Relaxed structures: MnSeO4

The crystal structure of MnSeO4 was changed from Pnma to Cmcm or Ama2. The composition was held, and the atoms and the lattice relaxed within each structure's symmetry.

MnSeO4 (Pnma), spin-polarized, not the ground state, relaxed in rev-vdW-DF2 (VASP):
{"group": "Pnma", "cell": {"a": 9.349, "b": 6.881, "c": 5.0}, "sites": [["Mn", "4a", 0, 0, 0], ["O", "4c", 0.1228, 0.75, 0.1989], ["O", "4c", 0.1359, 0.25, 0.0575], ["O", "8d", 0.1244, 0.5465, 0.6687], ["Se", "4c", 0.1813, 0.75, 0.5208]]}

MnSeO4 (Cmcm), spin-polarized, relaxed in rev-vdW-DF2 (VASP):
{"group": "Cmcm", "cell": {"a": 5.627, "b": 8.329, "c": 6.706}, "sites": [["Mn", "4a", 0, 0, 0], ["O", "8f", 0, 0.2462, 0.0415], ["O", "8g", 0.248, 0.4745, 0.25], ["Se", "4c", 0, 0.3549, 0.25]]}

MnSeO4 (Ama2), spin-polarized, relaxed in rev-vdW-DF2 (VASP):
{"group": "Ama2", "cell": {"a": 5.477, "b": 12.37, "c": 4.611}, "sites": [["Mn", "4b", 0.25, 0.2291, 0.0902], ["O", "4b", 0.25, 0.1059, 0.2403], ["O", "4b", 0.25, 0.373, 0.8724], ["O", "8c", 0.0278, 0.3088, 0.3555], ["Se", "4b", 0.25, 0.4044, 0.5226]]}
